Relaxed structures: MgLaLuO4

In MgLaLuO4, every Lu atom was replaced by Al, Sc or Y. Each began in the structure of MgLaLuO4, and the atoms and the lattice relaxed within its symmetry.

MgLaLuO4 (I4mm), unstable to distortion according to a learned potential, relaxed in SCAN (VASP):
{"group": "I4mm", "cell": {"a": 3.808, "c": 12.013}, "sites": [["La", "2a", 0, 0, 0.6424], ["Lu", "2a", 0, 0, 0.3695], ["Mg", "2a", 0, 0, 0.9937], ["O", "2a", 0, 0, 0.1875], ["O", "2a", 0, 0, 0.8246], ["O", "4b", 0, 0.5, 0.4912]]}

MgLaAlO4 (I4mm), unstable to distortion according to a learned potential, relaxed in SCAN (VASP):
{"group": "I4mm", "cell": {"a": 3.815, "c": 11.474}, "sites": [["Al", "2a", 0, 0, 0.3752], ["La", "2a", 0, 0, 0.6473], ["Mg", "2a", 0, 0, 0.9809], ["O", "2a", 0, 0, 0.2182], ["O", "2a", 0, 0, 0.819], ["O", "4b", 0, 0.5, 0.4797]]}

MgLaScO4 (I4mm), unstable to distortion according to a learned potential, relaxed in SCAN (VASP):
{"group": "I4mm", "cell": {"a": 3.801, "c": 11.808}, "sites": [["La", "2a", 0, 0, 0.6423], ["Mg", "2a", 0, 0, 0.988], ["O", "2a", 0, 0, 0.1973], ["O", "2a", 0, 0, 0.8231], ["O", "4b", 0, 0.5, 0.4899], ["Sc", "2a", 0, 0, 0.3694]]}

MgLaYO4 (I4mm), unstable to distortion according to a learned potential, relaxed in SCAN (VASP):
{"group": "I4mm", "cell": {"a": 3.822, "c": 12.145}, "sites": [["La", "2a", 0, 0, 0.6408], ["Mg", "2a", 0, 0, 0.995], ["O", "2a", 0, 0, 0.1846], ["O", "2a", 0, 0, 0.8244], ["O", "4b", 0, 0.5, 0.4937], ["Y", "2a", 0, 0, 0.3677]]}

MgLaScO4 (I4mm), held on the lattice of MgLaLuO4, relaxed in r2SCAN (VASP):
{"group": "I4mm", "cell": {"a": 3.815, "c": 12.073}, "sites": [["La", "2a", 0, 0, 0.6428], ["Mg", "2a", 0, 0, 0.9843], ["O", "2a", 0, 0, 0.2003], ["O", "2a", 0, 0, 0.8225], ["O", "4b", 0, 0.5, 0.4905], ["Sc", "2a", 0, 0, 0.3691]]}

MgLaScO4 (I4mm), held on the lattice of MgLaLuO4, relaxed in PBEsol (VASP):
{"group": "I4mm", "cell": {"a": 3.808, "c": 11.971}, "sites": [["La", "2a", 0, 0, 0.6415], ["Mg", "2a", 0, 0, 0.9862], ["O", "2a", 0, 0, 0.1995], ["O", "2a", 0, 0, 0.8222], ["O", "4b", 0, 0.5, 0.4913], ["Sc", "2a", 0, 0, 0.368]]}

MgLaScO4 (I4mm), held on the lattice of MgLaLuO4, relaxed in SCAN (VASP):
{"group": "I4mm", "cell": {"a": 3.808, "c": 12.013}, "sites": [["La", "2a", 0, 0, 0.643], ["Mg", "2a", 0, 0, 0.9848], ["O", "2a", 0, 0, 0.1998], ["O", "2a", 0, 0, 0.8226], ["O", "4b", 0, 0.5, 0.4902], ["Sc", "2a", 0, 0, 0.3694]]}
